Relaxed structures: Y3LuCo4

Hydrostatic pressure was applied to Y3LuCo4. The atoms and the lattice relaxed at each pressure.

Y3LuCo4 (Cm), relaxed in r2SCAN+SOC:
{"group": "Cm", "cell": {"a": 8.179, "b": 7.68, "c": 5.407, "beta": 112.19}, "sites": [["Co", "2a", 0.1461, 0, 0.0977], ["Co", "2a", 0.1549, 0.5, 0.1071], ["Co", "4b", 0.0978, 0.251, 0.8908], ["Lu", "2a", 0.3029, 0.5, 0.715], ["Y", "2a", 0.3035, 0, 0.7109], ["Y", "4b", 0.4485, 0.2513, 0.2939]]}

Y3LuCo4 (Cm), at 2.5 GPa, relaxed in r2SCAN:
{"group": "Cm", "cell": {"a": 8.076, "b": 7.605, "c": 5.365, "beta": 112.08}, "sites": [["Co", "2a", 0.1473, 0, 0.1019], ["Co", "2a", 0.1559, 0.5, 0.1119], ["Co", "4b", 0.0969, 0.2512, 0.8869], ["Lu", "2a", 0.3027, 0.5, 0.7133], ["Y", "2a", 0.3029, 0, 0.7094], ["Y", "4b", 0.4487, 0.2509, 0.2949]]}

Y3LuCo4 (Cm), at 2.5 GPa, relaxed in PBEsol:
{"group": "Cm", "cell": {"a": 7.817, "b": 7.526, "c": 5.35, "beta": 111.4}, "sites": [["Co", "2a", 0.1503, 0, 0.113], ["Co", "2a", 0.1583, 0.5, 0.1217], ["Co", "4b", 0.0944, 0.2512, 0.8773], ["Lu", "2a", 0.3032, 0.5, 0.7132], ["Y", "2a", 0.3027, 0, 0.7103], ["Y", "4b", 0.4484, 0.2501, 0.2936]]}

Y3LuCo4 (Cm), at 2.5 GPa, relaxed in r2SCAN+SOC:
{"group": "Cm", "cell": {"a": 8.068, "b": 7.603, "c": 5.366, "beta": 112.06}, "sites": [["Co", "2a", 0.1471, 0, 0.1018], ["Co", "2a", 0.1562, 0.5, 0.1125], ["Co", "4b", 0.0967, 0.2513, 0.8865], ["Lu", "2a", 0.3027, 0.5, 0.7134], ["Y", "2a", 0.303, 0, 0.7095], ["Y", "4b", 0.4488, 0.2509, 0.295]]}

Y3LuCo4 (Cm), at 5 GPa, relaxed in r2SCAN:
{"group": "Cm", "cell": {"a": 7.963, "b": 7.534, "c": 5.336, "beta": 111.89}, "sites": [["Co", "2a", 0.1483, 0, 0.1058], ["Co", "2a", 0.1571, 0.5, 0.1167], ["Co", "4b", 0.0958, 0.2514, 0.8828], ["Lu", "2a", 0.3026, 0.5, 0.7123], ["Y", "2a", 0.3026, 0, 0.7085], ["Y", "4b", 0.4489, 0.2505, 0.2955]]}

Y3LuCo4 (Cm), at 5 GPa, relaxed in PBEsol:
{"group": "Cm", "cell": {"a": 7.727, "b": 7.464, "c": 5.312, "beta": 111.29}, "sites": [["Co", "2a", 0.1511, 0, 0.1164], ["Co", "2a", 0.1594, 0.5, 0.1256], ["Co", "4b", 0.0935, 0.2514, 0.874], ["Lu", "2a", 0.303, 0.5, 0.7119], ["Y", "2a", 0.3023, 0, 0.7091], ["Y", "4b", 0.4486, 0.2499, 0.2944]]}

Y3LuCo4 (Cm), at 5 GPa, relaxed in r2SCAN+SOC:
{"group": "Cm", "cell": {"a": 7.953, "b": 7.531, "c": 5.336, "beta": 111.86}, "sites": [["Co", "2a", 0.1481, 0, 0.1057], ["Co", "2a", 0.1574, 0.5, 0.1173], ["Co", "4b", 0.0957, 0.2515, 0.8823], ["Lu", "2a", 0.3026, 0.5, 0.7125], ["Y", "2a", 0.3026, 0, 0.7086], ["Y", "4b", 0.4489, 0.2506, 0.2956]]}

Y3LuCo4 (Cm), at 5 GPa, relaxed in HSEsol (doubtful: it relaxed to a cell whose proportions differ from the given one's by over 8%):
{"group": "Cm", "cell": {"a": 7.495, "b": 7.229, "c": 5.592, "beta": 109.52}, "sites": [["Co", "2a", 0.0915, 0, 0.878], ["Co", "2a", 0.0994, 0.5, 0.8845], ["Co", "4b", 0.1564, 0.2488, 0.1262], ["Lu", "2a", 0.4449, 0.5, 0.2805], ["Y", "2a", 0.4454, 0, 0.281], ["Y", "4b", 0.303, 0.25, 0.7118]]}

Y3LuCo4 (Cm), at 7.5 GPa, relaxed in r2SCAN:
{"group": "Cm", "cell": {"a": 7.85, "b": 7.468, "c": 5.313, "beta": 111.66}, "sites": [["Co", "2a", 0.1491, 0, 0.1094], ["Co", "2a", 0.1584, 0.5, 0.1212], ["Co", "4b", 0.0948, 0.2516, 0.8789], ["Lu", "2a", 0.3026, 0.5, 0.7117], ["Y", "2a", 0.3022, 0, 0.708], ["Y", "4b", 0.449, 0.2502, 0.296]]}

Y3LuCo4 (Cm), at 7.5 GPa, relaxed in PBEsol:
{"group": "Cm", "cell": {"a": 7.645, "b": 7.408, "c": 5.28, "beta": 111.19}, "sites": [["Co", "2a", 0.1518, 0, 0.1195], ["Co", "2a", 0.1604, 0.5, 0.1291], ["Co", "4b", 0.0928, 0.2516, 0.8711], ["Lu", "2a", 0.3029, 0.5, 0.7109], ["Y", "2a", 0.3019, 0, 0.7081], ["Y", "4b", 0.4488, 0.2497, 0.2951]]}

Y3LuCo4 (Cm), at 7.5 GPa, relaxed in r2SCAN+SOC:
{"group": "Cm", "cell": {"a": 7.844, "b": 7.467, "c": 5.311, "beta": 111.65}, "sites": [["Co", "2a", 0.149, 0, 0.1093], ["Co", "2a", 0.1586, 0.5, 0.1217], ["Co", "4b", 0.0947, 0.2517, 0.8786], ["Lu", "2a", 0.3026, 0.5, 0.7117], ["Y", "2a", 0.3023, 0, 0.7079], ["Y", "4b", 0.4491, 0.2502, 0.2961]]}

Y3LuCo4 (Cm), at 7.5 GPa, relaxed in HSEsol (doubtful: it relaxed to a cell whose proportions differ from the given one's by over 8%):
{"group": "Cm", "cell": {"a": 7.451, "b": 7.205, "c": 5.507, "beta": 109.8}, "sites": [["Co", "2a", 0.0903, 0, 0.8735], ["Co", "2a", 0.0986, 0.5, 0.8807], ["Co", "4b", 0.1572, 0.2486, 0.1295], ["Lu", "2a", 0.4456, 0.5, 0.2831], ["Y", "2a", 0.4461, 0, 0.2834], ["Y", "4b", 0.3025, 0.2499, 0.7101]]}

Y3LuCo4 (Cm), at 7.5 GPa, relaxed in HSE06 (doubtful: it relaxed to a cell whose proportions differ from the given one's by over 8%):
{"group": "Cm", "cell": {"a": 7.509, "b": 7.21, "c": 5.635, "beta": 109.37}, "sites": [["Co", "2a", 0.091, 0, 0.8753], ["Co", "2a", 0.0985, 0.5, 0.8817], ["Co", "4b", 0.1569, 0.2487, 0.128], ["Lu", "2a", 0.4451, 0.5, 0.2821], ["Y", "2a", 0.4458, 0, 0.2823], ["Y", "4b", 0.3029, 0.2498, 0.7114]]}
